Relaxed structures: AgI

Biaxial strain was applied to AgI in the (001) plane. Positive strain is tensile. The atoms and the rest of the lattice relaxed, so that the only stress is the imposed one.

AgI (F-43m), relaxed in PBE:
{"group": "F-43m", "cell": {"a": 6.628}, "sites": [["Ag", "4a", 0, 0, 0], ["I", "4c", 0.25, 0.25, 0.25]]}

AgI (F-43m), -3% biaxial strain in the (001) plane, relaxed in PBE:
{"group": "I-4m2", "cell": {"a": 4.546, "c": 6.933}, "sites": [["Ag", "2a", 0, 0, 0], ["I", "2c", 0, 0.5, 0.25]]}

AgI (F-43m), -1.5% biaxial strain in the (001) plane, relaxed in PBE:
{"group": "I-4m2", "cell": {"a": 4.616, "c": 6.782}, "sites": [["Ag", "2a", 0, 0, 0], ["I", "2c", 0, 0.5, 0.25]]}

AgI (F-43m), +1.5% biaxial strain in the (001) plane, relaxed in PBE:
{"group": "I-4m2", "cell": {"a": 4.757, "c": 6.472}, "sites": [["Ag", "2a", 0, 0, 0], ["I", "2c", 0, 0.5, 0.25]]}

AgI (F-43m), +3% biaxial strain in the (001) plane, relaxed in PBE:
{"group": "I-4m2", "cell": {"a": 4.827, "c": 6.313}, "sites": [["Ag", "2a", 0, 0, 0], ["I", "2c", 0, 0.5, 0.25]]}

AgI (F-43m), +3% biaxial strain in the (001) plane, relaxed in r2SCAN:
{"group": "I-4m2", "cell": {"a": 4.791, "c": 6.236}, "sites": [["Ag", "2a", 0, 0, 0], ["I", "2c", 0, 0.5, 0.25]]}

AgI (F-43m), +3% biaxial strain in the (001) plane, other dimensions held, relaxed in PBE:
{"group": "I-4m2", "cell": {"a": 4.827, "c": 6.628}, "sites": [["Ag", "2a", 0, 0, 0], ["I", "2c", 0, 0.5, 0.25]]}
